Relaxed structures: BiSbSeTe2

In a sheet of BiSbSeTe2, a fraction x of the Se atoms was replaced by S. Every composition used one cell of 10 atoms with 2 of these sites, and the atoms and the in-plane lattice relaxed.

A sheet of BiSbSeTe2, relaxed in r2SCAN (VASP):
10
Lattice="7.3983 0 0 0 4.2603 0 0 0 20.2382" pbc="T T F"
Te 5.022 0 6.527
Te 1.191 2.13 6.567
Sb 0.002 0 8.288
Bi 3.729 2.13 8.284
Se 2.488 0 10.119
Se 6.187 2.13 10.119
Sb 4.974 0 11.95
Bi 1.247 2.13 11.954
Te 7.352 0 13.712
Te 3.785 2.13 13.671

A sheet of BiSbSeTe2, relaxed in r2SCAN+rVV10 (VASP):
10
Lattice="7.3558 0 0 0 4.2352 0 0 0 20.2382" pbc="T T F"
Te 4.991 0 6.523
Te 1.187 2.118 6.563
Sb 0.003 0 8.291
Bi 3.708 2.118 8.292
Se 2.474 0 10.119
Se 6.152 2.118 10.119
Sb 4.945 0 11.947
Bi 1.24 2.118 11.946
Te 7.312 0 13.716
Te 3.761 2.118 13.675

A sheet of Bi2Sb2SeSTe4, relaxed in r2SCAN (VASP):
10
Lattice="7.3589 0 0 0 4.2342 0 0 0 20.1627" pbc="T T F"
Te 1.184 2.117 6.535
Te 4.963 0 6.573
Sb 0.006 0 8.268
Bi 3.657 2.117 8.339
S 2.475 0 10.081
Se 6.154 2.117 10.081
Bi 1.293 2.117 11.824
Sb 4.943 0 11.894
Te 7.345 0 13.59
Te 3.765 2.117 13.628

A sheet of Bi2Sb2SeSTe4, relaxed in PBEsol (VASP):
10
Lattice="7.2693 0 0 0 4.1839 0 0 0 20.1627" pbc="T T F"
Te 4.923 0 6.593
Te 1.165 2.092 6.559
Sb 0.027 0 8.323
Bi 3.615 2.092 8.348
S 2.444 0 10.081
Se 6.079 2.092 10.081
Sb 4.862 0 11.839
Bi 1.274 2.092 11.815
Te 7.235 0 13.57
Te 3.724 2.092 13.604

A sheet of Bi2Sb2SeSTe4, relaxed in r2SCAN+rVV10 (VASP):
10
Lattice="7.317 0 0 0 4.2107 0 0 0 20.1627" pbc="T T F"
Te 1.181 2.105 6.53
Te 4.934 0 6.571
Sb 0.009 0 8.272
Bi 3.636 2.105 8.348
S 2.461 0 10.081
Se 6.119 2.105 10.081
Bi 1.285 2.105 11.815
Sb 4.912 0 11.891
Te 7.304 0 13.592
Te 3.74 2.105 13.632

A sheet of BiSbSTe2, relaxed in r2SCAN (VASP):
10
Lattice="7.3222 0 0 0 4.2144 0 0 0 20.0794" pbc="T T F"
Te 4.963 0 6.55
Te 1.185 2.107 6.589
Sb 7.32 0 8.316
Bi 3.693 2.107 8.335
S 2.462 0 10.04
S 6.123 2.107 10.04
Bi 1.232 2.107 11.744
Sb 4.926 0 11.763
Te 7.283 0 13.529
Te 3.739 2.107 13.49

A sheet of BiSbSTe2, relaxed in r2SCAN+rVV10 (VASP):
10
Lattice="7.2822 0 0 0 4.1924 0 0 0 20.0794" pbc="T T F"
Te 4.934 0 6.548
Te 1.181 2.096 6.587
Sb 7.281 0 8.32
Bi 3.673 2.096 8.345
S 2.449 0 10.04
S 6.09 2.096 10.04
Bi 1.225 2.096 11.735
Sb 4.899 0 11.759
Te 7.246 0 13.531
Te 3.717 2.096 13.493
